ZrV2N3 (Immm)

This crystal was built from ZrTi2N3 (Immm; itself made from TiN by substitution) by replacing Ti by V.

Method
The geometry is from PBEsol (Quantum ESPRESSO, 45 Ry cutoff) under symmetry constraints. Values from the machine-learned potential MACE-MPA-0 follow a separate relaxation.

Computing times, on virtual CPUs of a shared server
Method | k-points | One run
PBEsol (Quantum ESPRESSO) | 13×13×13 | 1.7 min on 8 CPUs
MACE-MPA-0 | n/a | under 1 s on 1 CPU
One run is the wall time to compute the 6-atom cell from scratch, at fixed geometry with those k-points, plus any analysis of its bands, orbitals and charges, which differs between methods.

A machine-learned potential finds that this structure, once disturbed, distorts and gains at least 26 meV per atom. The density of states is a broadened average over interpolated bands, and can be 20% or more from the value at the Fermi level itself.

Structure
data_ZrV2N3
_symmetry_space_group_name_H-M 'Immm'
_symmetry_Int_Tables_number 71
_cell_length_a 2.986
_cell_length_b 4.283
_cell_length_c 9.058
_cell_angle_alpha 90
_cell_angle_beta 90
_cell_angle_gamma 90
loop_
_atom_site_label
_atom_site_fract_x
_atom_site_fract_y
_atom_site_fract_z
N1 0 0.5 0.1776
N2 0.5 0 0
V1 0 0 0.1735
Zr1 0 0 0.5

Properties
Property | Method and value
Formation energy (eV/atom) | PBEsol gives −1.365, MACE-MPA-0 gives −1.193
Volume per atom (Å³) | PBEsol gives 9.66, MACE-MPA-0 gives 10.01
Density of states at E_F (states/eV per atom) | PBEsol gives 0.71

It has no band gap in PBEsol, and the states at the Fermi level are mainly V d.

Stability
At 0 K, MACE-MPA-0 finds it unstable, with imaginary vibration at the zone centre (down to 94i cm⁻¹).